Relaxed structures: CuIn2AsSe2

In CuIn2AsSe2, every As atom was replaced by Sb or Bi. Each began in the structure of CuIn2AsSe2, and the atoms and the lattice relaxed within its symmetry.

CuIn2AsSe2 (I-4m2), relaxed in HISS (our DFT code):
{"group": "I-4m2", "cell": {"a": 4.186, "c": 17.532}, "sites": [["As", "2c", 0, 0.5, 0.25], ["Cu", "2a", 0, 0, 0], ["In", "4e", 0, 0, 0.3378], ["Se", "4f", 0, 0.5, 0.5738]]}

CuIn2SbSe2 (I-4m2), relaxed in SOGGA (VASP):
{"group": "I-4m2", "cell": {"a": 4.313, "c": 17.464}, "sites": [["Cu", "2a", 0, 0, 0], ["In", "4e", 0, 0, 0.3485], ["Sb", "2c", 0, 0.5, 0.25], ["Se", "4f", 0, 0.5, 0.5633]]}

CuIn2SbSe2 (I-4m2), relaxed in HISS (our DFT code):
{"group": "I-4m2", "cell": {"a": 4.323, "c": 17.751}, "sites": [["Cu", "2a", 0, 0, 0], ["In", "4e", 0, 0, 0.3461], ["Sb", "2c", 0, 0.5, 0.25], ["Se", "4f", 0, 0.5, 0.5691]]}

CuIn2BiSe2 (I-4m2), relaxed in SOGGA (VASP):
{"group": "I-4m2", "cell": {"a": 4.359, "c": 17.624}, "sites": [["Bi", "2c", 0, 0.5, 0.25], ["Cu", "2a", 0, 0, 0], ["In", "4e", 0, 0, 0.3523], ["Se", "4f", 0, 0.5, 0.5611]]}

CuIn2BiSe2 (I-4m2), relaxed in HISS (our DFT code):
{"group": "I-4m2", "cell": {"a": 4.369, "c": 17.921}, "sites": [["Bi", "2c", 0, 0.5, 0.25], ["Cu", "2a", 0, 0, 0], ["In", "4e", 0, 0, 0.3497], ["Se", "4f", 0, 0.5, 0.5671]]}

CuIn2SbSe2 (I-4m2), held on the lattice of CuIn2AsSe2, relaxed in SOGGA (VASP):
{"group": "I-4m2", "cell": {"a": 4.177, "c": 17.321}, "sites": [["Cu", "2a", 0, 0, 0], ["In", "4e", 0, 0, 0.3486], ["Sb", "2c", 0, 0.5, 0.25], ["Se", "4f", 0, 0.5, 0.5632]]}

CuIn2SbSe2 (I-4m2), held on the lattice of CuIn2AsSe2, relaxed in HISS (our DFT code):
{"group": "I-4m2", "cell": {"a": 4.186, "c": 17.529}, "sites": [["Cu", "2a", 0, 0, 0], ["In", "4e", 0, 0, 0.3467], ["Sb", "2c", 0, 0.5, 0.25], ["Se", "4f", 0, 0.5, 0.5678]]}
